Relaxed structures: ReCoP

Shear strain was applied to ReCoP between [010] and [100]. The strain is the decrease of the right angle between them, in hundredths of a radian. Indices refer to the conventional cell of the ordered crystal (Pnma). Only the atoms relaxed in the strained cells.

ReCoP (Pnma), +1.12% shear strain between [010] and [100], relaxed in PBE (VASP):
{"group": "P2_1/c", "cell": {"a": 3.794, "b": 6.709, "c": 5.626, "beta": 90.64}, "sites": [["Co", "4e", 0.247, 0.5722, 0.6406], ["P", "4e", 0.2518, 0.6198, 0.2602], ["Re", "4e", 0.2514, 0.1686, 0.5274]]}

ReCoP (Pnma), +2.25% shear strain between [010] and [100], relaxed in PBE (VASP):
{"group": "P2_1/c", "cell": {"a": 3.794, "b": 6.709, "c": 5.626, "beta": 91.29}, "sites": [["Co", "4e", 0.2441, 0.5723, 0.6408], ["P", "4e", 0.2535, 0.6196, 0.2604], ["Re", "4e", 0.2527, 0.1687, 0.5272]]}

ReCoP (Pnma), +3.38% shear strain between [010] and [100], relaxed in PBE (VASP):
{"group": "P2_1/c", "cell": {"a": 3.794, "b": 6.709, "c": 5.627, "beta": 91.94}, "sites": [["Co", "4e", 0.2411, 0.5726, 0.6415], ["P", "4e", 0.2551, 0.6191, 0.2608], ["Re", "4e", 0.2541, 0.1687, 0.5269]]}
